Relaxed structures: Sn

Films of Sn were cut with (001), (100), (110) or (101) faces. Each has the bulk's composition, and bare surfaces. The in-plane lattice was held at the bulk's, and all atoms relaxed.

The (001) surface of Sn (I41/amd), 12.9 Å film, relaxed in PBE (VASP):
16
Lattice="5.9317 0 0 0 5.9317 0 0 0 25.1011" pbc="T T F"
Sn 2.966 0 6.398
Sn 2.966 2.966 7.289
Sn 0 0 7.445
Sn 0 2.966 8.412
Sn 2.966 0 9.407
Sn 2.966 2.966 10.405
Sn 0 0 10.55
Sn 0 2.966 11.494
Sn 2.966 2.966 13.608
Sn 2.966 0 14.551
Sn 0 2.966 14.696
Sn 0 0 15.694
Sn 2.966 2.966 16.689
Sn 2.966 0 17.656
Sn 0 2.966 17.812
Sn 0 0 18.703

The (110) surface of Sn (I41/amd), 12.6 Å film, relaxed in PBE (VASP):
6
Lattice="3.2283 0 0 -1.6142 4.1943 0 0 0 23.4821" pbc="T T F"
Sn 1.614 0 6.471
Sn 0.807 2.097 8.501
Sn 0 0 10.682
Sn -0.807 2.097 12.8
Sn 1.614 0 14.981
Sn 0.807 2.097 17.011

The (101) surface of Sn (I41/amd), 14.2 Å film, relaxed in PBE (VASP):
10
Lattice="4.4942 0 0 -0.5797 4.4566 0 0 0 25.0463" pbc="T T F"
Sn 3.558 0.822 7.074
Sn 0.727 3.309 7.076
Sn 2.143 2.065 9.499
Sn -0.395 4.294 9.944
Sn 3.264 1.081 12.522
Sn 1.015 3.056 12.524
Sn -0.4 4.298 15.102
Sn 2.136 2.071 15.547
Sn 3.552 0.827 17.971
Sn 0.722 3.314 17.972
